Relaxed structures: TiAu2Al

In TiAu2Al, one Au atom in 16 was replaced by Cu, Ag or Pt. All runs used one cell of 32 atoms, in which the atoms and the lattice relaxed.

TiAu2Al (Fm-3m), relaxed in r2SCAN+rVV10+SOC:
{"group": "Fm-3m", "cell": {"a": 6.378}, "sites": [["Al", "4b", 0, 0, 0.5], ["Au", "8c", 0.25, 0.25, 0.25], ["Ti", "4a", 0, 0, 0]]}

TiAu2Al (Fm-3m), relaxed in HISS:
{"group": "Fm-3m", "cell": {"a": 6.392}, "sites": [["Al", "4b", 0, 0, 0.5], ["Au", "8c", 0.25, 0.25, 0.25], ["Ti", "4a", 0, 0, 0]]}

TiAu2Al (Fm-3m), relaxed in HSE06:
{"group": "Fm-3m", "cell": {"a": 6.408}, "sites": [["Al", "4b", 0, 0, 0.5], ["Au", "8c", 0.25, 0.25, 0.25], ["Ti", "4a", 0, 0, 0]]}

Cu substituting for Au in TiAu2Al (Fm-3m), 1 in 16, relaxed in r2SCAN:
{"group": "F-43m", "cell": {"a": 12.785}, "sites": [["Al", "16e", 0.1242, 0.1242, 0.8758], ["Al", "16e", 0.1248, 0.1248, 0.3752], ["Au", "4b", 0, 0, 0.5], ["Au", "4c", 0.25, 0.25, 0.25], ["Au", "4d", 0.25, 0.25, 0.75], ["Au", "24f", 0, 0, 0.2383], ["Au", "24g", 0.003, 0.25, 0.75], ["Cu", "4a", 0, 0, 0], ["Ti", "16e", 0.1222, 0.1222, 0.6222], ["Ti", "16e", 0.1253, 0.1253, 0.1253]]}

Cu substituting for Au in TiAu2Al (Fm-3m), 1 in 16, relaxed in PBEsol:
{"group": "F-43m", "cell": {"a": 12.716}, "sites": [["Al", "16e", 0.1239, 0.1239, 0.8761], ["Al", "16e", 0.1249, 0.1249, 0.3751], ["Au", "4b", 0, 0, 0.5], ["Au", "4c", 0.25, 0.25, 0.25], ["Au", "4d", 0.25, 0.25, 0.75], ["Au", "24f", 0, 0, 0.2403], ["Au", "24g", 0.0025, 0.25, 0.75], ["Cu", "4a", 0, 0, 0], ["Ti", "16e", 0.1227, 0.1227, 0.6227], ["Ti", "16e", 0.1248, 0.1248, 0.1248]]}

Cu substituting for Au in TiAu2Al (Fm-3m), 1 in 16, relaxed in r2SCAN+rVV10+SOC:
{"group": "F-43m", "cell": {"a": 12.719}, "sites": [["Al", "16e", 0.1243, 0.1243, 0.8757], ["Al", "16e", 0.1248, 0.1248, 0.3752], ["Au", "4b", 0, 0, 0.5], ["Au", "4c", 0.25, 0.25, 0.25], ["Au", "4d", 0.25, 0.25, 0.75], ["Au", "24f", 0, 0, 0.2381], ["Au", "24g", 0.0033, 0.25, 0.75], ["Cu", "4a", 0, 0, 0], ["Ti", "16e", 0.1221, 0.1221, 0.6221], ["Ti", "16e", 0.1254, 0.1254, 0.1254]]}

Cu substituting for Au in TiAu2Al (Fm-3m), 1 in 16, relaxed in HISS:
{"group": "F-43m", "cell": {"a": 12.747}, "sites": [["Al", "16e", 0.1243, 0.1243, 0.8757], ["Al", "16e", 0.1246, 0.1246, 0.3754], ["Au", "4b", 0, 0, 0.5], ["Au", "4c", 0.25, 0.25, 0.25], ["Au", "4d", 0.25, 0.25, 0.75], ["Au", "24f", 0, 0, 0.2416], ["Au", "24g", 0.0002, 0.25, 0.25], ["Cu", "4a", 0, 0, 0], ["Ti", "16e", 0.1237, 0.1237, 0.6237], ["Ti", "16e", 0.1242, 0.1242, 0.1242]]}

Cu substituting for Au in TiAu2Al (Fm-3m), 1 in 16, relaxed in HSE06:
{"group": "F-43m", "cell": {"a": 12.778}, "sites": [["Al", "16e", 0.1241, 0.1241, 0.8759], ["Al", "16e", 0.1249, 0.1249, 0.3751], ["Au", "4b", 0, 0, 0.5], ["Au", "4c", 0.25, 0.25, 0.25], ["Au", "4d", 0.25, 0.25, 0.75], ["Au", "24f", 0, 0, 0.2414], ["Au", "24g", 0.0007, 0.25, 0.75], ["Cu", "4a", 0, 0, 0], ["Ti", "16e", 0.1234, 0.1234, 0.6234], ["Ti", "16e", 0.1243, 0.1243, 0.1243]]}

Ag substituting for Au in TiAu2Al (Fm-3m), 1 in 16, relaxed in r2SCAN:
{"group": "F-43m", "cell": {"a": 12.826}, "sites": [["Ag", "4a", 0, 0, 0], ["Al", "16e", 0.1243, 0.1243, 0.3757], ["Al", "16e", 0.1264, 0.1264, 0.8736], ["Au", "4b", 0, 0, 0.5], ["Au", "4c", 0.25, 0.25, 0.25], ["Au", "4d", 0.25, 0.25, 0.75], ["Au", "24f", 0, 0, 0.2387], ["Au", "24g", 0.0045, 0.25, 0.75], ["Ti", "16e", 0.1219, 0.1219, 0.6219], ["Ti", "16e", 0.1284, 0.1284, 0.1284]]}

Ag substituting for Au in TiAu2Al (Fm-3m), 1 in 16, relaxed in PBEsol:
{"group": "F-43m", "cell": {"a": 12.757}, "sites": [["Ag", "4a", 0, 0, 0], ["Al", "16e", 0.1244, 0.1244, 0.3756], ["Al", "16e", 0.1261, 0.1261, 0.8739], ["Au", "4b", 0, 0, 0.5], ["Au", "4c", 0.25, 0.25, 0.25], ["Au", "4d", 0.25, 0.25, 0.75], ["Au", "24f", 0, 0, 0.2397], ["Au", "24g", 0.0046, 0.25, 0.75], ["Ti", "16e", 0.1219, 0.1219, 0.6219], ["Ti", "16e", 0.1283, 0.1283, 0.1283]]}

Ag substituting for Au in TiAu2Al (Fm-3m), 1 in 16, relaxed in r2SCAN+rVV10+SOC:
{"group": "F-43m", "cell": {"a": 12.759}, "sites": [["Ag", "4a", 0, 0, 0], ["Al", "16e", 0.1243, 0.1243, 0.3757], ["Al", "16e", 0.1264, 0.1264, 0.8736], ["Au", "4b", 0, 0, 0.5], ["Au", "4c", 0.25, 0.25, 0.25], ["Au", "4d", 0.25, 0.25, 0.75], ["Au", "24f", 0, 0, 0.2387], ["Au", "24g", 0.0048, 0.25, 0.75], ["Ti", "16e", 0.1218, 0.1218, 0.6218], ["Ti", "16e", 0.1284, 0.1284, 0.1284]]}

Ag substituting for Au in TiAu2Al (Fm-3m), 1 in 16, relaxed in HISS:
{"group": "F-43m", "cell": {"a": 12.787}, "sites": [["Ag", "4a", 0, 0, 0], ["Al", "16e", 0.1241, 0.1241, 0.3759], ["Al", "16e", 0.1263, 0.1263, 0.8737], ["Au", "4b", 0, 0, 0.5], ["Au", "4c", 0.25, 0.25, 0.25], ["Au", "4d", 0.25, 0.25, 0.75], ["Au", "24f", 0, 0, 0.2424], ["Au", "24g", 0.0006, 0.25, 0.75], ["Ti", "16e", 0.1236, 0.1236, 0.6236], ["Ti", "16e", 0.1269, 0.1269, 0.1269]]}

Ag substituting for Au in TiAu2Al (Fm-3m), 1 in 16, relaxed in HSE06:
{"group": "F-43m", "cell": {"a": 12.817}, "sites": [["Ag", "4a", 0, 0, 0], ["Al", "16e", 0.1243, 0.1243, 0.3757], ["Al", "16e", 0.1261, 0.1261, 0.8739], ["Au", "4b", 0, 0, 0.5], ["Au", "4c", 0.25, 0.25, 0.25], ["Au", "4d", 0.25, 0.25, 0.75], ["Au", "24f", 0, 0, 0.2422], ["Au", "24g", 0.0017, 0.25, 0.75], ["Ti", "16e", 0.1233, 0.1233, 0.6233], ["Ti", "16e", 0.1272, 0.1272, 0.1272]]}

Pt substituting for Au in TiAu2Al (Fm-3m), 1 in 16, relaxed in r2SCAN:
{"group": "F-43m", "cell": {"a": 12.804}, "sites": [["Al", "16e", 0.1228, 0.1228, 0.8772], ["Al", "16e", 0.126, 0.126, 0.374], ["Au", "4b", 0, 0, 0.5], ["Au", "4c", 0.25, 0.25, 0.25], ["Au", "4d", 0.25, 0.25, 0.75], ["Au", "24f", 0, 0, 0.2561], ["Au", "24g", 0.0032, 0.25, 0.25], ["Pt", "4a", 0, 0, 0], ["Ti", "16e", 0.1208, 0.1208, 0.1208], ["Ti", "16e", 0.1268, 0.1268, 0.6268]]}

Pt substituting for Au in TiAu2Al (Fm-3m), 1 in 16, relaxed in PBEsol:
{"group": "F-43m", "cell": {"a": 12.737}, "sites": [["Al", "16e", 0.123, 0.123, 0.877], ["Al", "16e", 0.1259, 0.1259, 0.3741], ["Au", "4b", 0, 0, 0.5], ["Au", "4c", 0.25, 0.25, 0.25], ["Au", "4d", 0.25, 0.25, 0.75], ["Au", "24f", 0, 0, 0.2561], ["Au", "24g", 0.0039, 0.25, 0.25], ["Pt", "4a", 0, 0, 0], ["Ti", "16e", 0.1206, 0.1206, 0.1206], ["Ti", "16e", 0.127, 0.127, 0.627]]}

Pt substituting for Au in TiAu2Al (Fm-3m), 1 in 16, relaxed in r2SCAN+rVV10+SOC:
{"group": "F-43m", "cell": {"a": 12.738}, "sites": [["Al", "16e", 0.1231, 0.1231, 0.8769], ["Al", "16e", 0.1259, 0.1259, 0.3741], ["Au", "4b", 0, 0, 0.5], ["Au", "4c", 0.25, 0.25, 0.25], ["Au", "4d", 0.25, 0.25, 0.75], ["Au", "24f", 0, 0, 0.2556], ["Au", "24g", 0.0032, 0.25, 0.25], ["Pt", "4a", 0, 0, 0], ["Ti", "16e", 0.1211, 0.1211, 0.1211], ["Ti", "16e", 0.1267, 0.1267, 0.6267]]}

Pt substituting for Au in TiAu2Al (Fm-3m), 1 in 16, relaxed in HISS:
{"group": "F-43m", "cell": {"a": 12.765}, "sites": [["Al", "16e", 0.1223, 0.1223, 0.8777], ["Al", "16e", 0.1262, 0.1262, 0.3738], ["Au", "4b", 0, 0, 0.5], ["Au", "4c", 0.25, 0.25, 0.25], ["Au", "4d", 0.25, 0.25, 0.75], ["Au", "24f", 0, 0, 0.2541], ["Au", "24g", 0, 0.25, 0.25], ["Pt", "4a", 0, 0, 0], ["Ti", "16e", 0.1222, 0.1222, 0.1222], ["Ti", "16e", 0.1257, 0.1257, 0.6257]]}

Pt substituting for Au in TiAu2Al (Fm-3m), 1 in 16, relaxed in HSE06:
{"group": "F-43m", "cell": {"a": 12.795}, "sites": [["Al", "16e", 0.1225, 0.1225, 0.8775], ["Al", "16e", 0.126, 0.126, 0.374], ["Au", "4b", 0, 0, 0.5], ["Au", "4c", 0.25, 0.25, 0.25], ["Au", "4d", 0.25, 0.25, 0.75], ["Au", "24f", 0, 0, 0.254], ["Au", "24g", 0.0009, 0.25, 0.25], ["Pt", "4a", 0, 0, 0], ["Ti", "16e", 0.122, 0.122, 0.122], ["Ti", "16e", 0.1258, 0.1258, 0.6258]]}
